Computed properties of C4H11NO2Te (Pmn21)

This crystal was built from C4H11NO2S (Pmn21) by replacing S by Te.

Method
VASP relaxed the cell in HSE06+D3, with PBE PAW potentials (H, C, N, O, Te_GW), a 520 eV cutoff, Gaussian smearing of 0.02 eV, 25% exact exchange screened at 0.2 1/Å, and energies, forces and stresses corrected to twice the k-points along each axis by r2SCAN's change. That geometry also served for G0W0@HSE06 (VASP).

Computing times, on virtual CPUs of a shared AMD EPYC server
Method | k-points | One run
HSE06+D3 (VASP) | 2×3×3 | not given
r2SCAN+D3(BJ) (our DFT code) | 3×4×4 | 2 min on 1 CPU
r2SCAN+rVV10 (VASP) | 3×4×4 | not given
TASK (VASP) | 3×4×4 | not given
DSH (our DFT code) | 2×2×2 | 1.7 min on 1 CPU
G0W0@HSE06 (VASP) | 1×2×2 | not given
evGW@r2SCAN (VASP) | 1×2×2 | not given
G0W0+BSE (VASP) | 3×3×4 | not given
One run is the wall time to compute the 38-atom cell from scratch, at fixed geometry with those k-points, plus any analysis of its bands, orbitals and charges, which differs between methods. One run of DSH (our DFT code) leaves out the run for its permittivity. Semilocal runs correct the energies, forces and stresses of HSE06+D3 (VASP) for a coarse k-mesh, and a single run's time leaves them out. The time of a method with +BSE in its name includes its semilocal bands and screening, but not the run whose gap it borrows.

The G0W0@HSE06 gap is rough, as its basis and k-mesh aren't fully converged. Spin-orbit coupling is left out of the properties listed below, though the crystal holds Te. HSE06+D3 (VASP): In tests on layered crystals, this functional mostly had a layer's own lattice within 1%, but put the layers 2 to 3% too far apart. The HSE06+D3 k-mesh is coarse, which can put its gap about 0.05 eV off.

Structure
The crystal is orthorhombic, Pmn21 (No. 31), with a = 7.975 Å, b = 6.941 Å, c = 6.492 Å. Its sites are H 4b (0.107, 0.499, 0.384), 4b (0.388, 0.245, 0.156), 2a (0, 0.973, 0.682), 4b (0.229, 0.176, 0.487), 4b (0.339, 0.134, 0.720), 4b (0.161, 0.043, 0.023); C 2a (0, 0.809, 0.956), 2a (0, 0.820, 0.724), 4b (0.342, 0.112, 0.553); N 2a (0, 0.442, 0.321); O 4b (0.313, 0.614, 0.431); Te 2a (0, 0.499, 0.026).

Properties
Property | HSE06+D3 | G0W0@HSE06
Band gap (eV) | 4.35 | 6.16
Volume per atom (Å³) | 9.46 | n/a
Harmonic-mean electron mass (m_e) | 0.970 | n/a

In HSE06+D3 the gap is direct. evGW@r2SCAN tends to overestimate gaps. The self-consistent evGW@r2SCAN in the program VASP gives a band gap of 6.46 eV. rVV10 in our DFT code disagrees on the band gap, giving 2.04 eV. Excitons were added by the Bethe-Salpeter equation (G0W0+BSE, in VASP), on r2SCAN bands moved rigidly to the gap of G0W0@HSE06. In tests, such excitons' binding energies lay 10 to 90% above those of published calculations. The ions are held still. In a polar crystal their screening weakens the real binding, at times severalfold if it is well under 1 eV. The equation's k-mesh and limited bands can put its refractive index 5% off, or 10% near the absorption edge. Too narrow a borrowed gap puts the excitons too low by as much, and an index too high. In G0W0+BSE, the lowest direct exciton's binding energy is 1.53 eV, the lowest bright exciton's energy is 4.67 eV and the mean refractive index at 589 nm is 1.66. The binding energy counts from the smallest direct gap, and that exciton is dark or weak.

Stability
At 0 K, rVV10 in our DFT code finds no imaginary vibration at the zone centre, though the machine-learned potential SevenNet-0+D3(BJ) finds it unstable, with imaginary vibration at the zone centre (down to 30i cm⁻¹).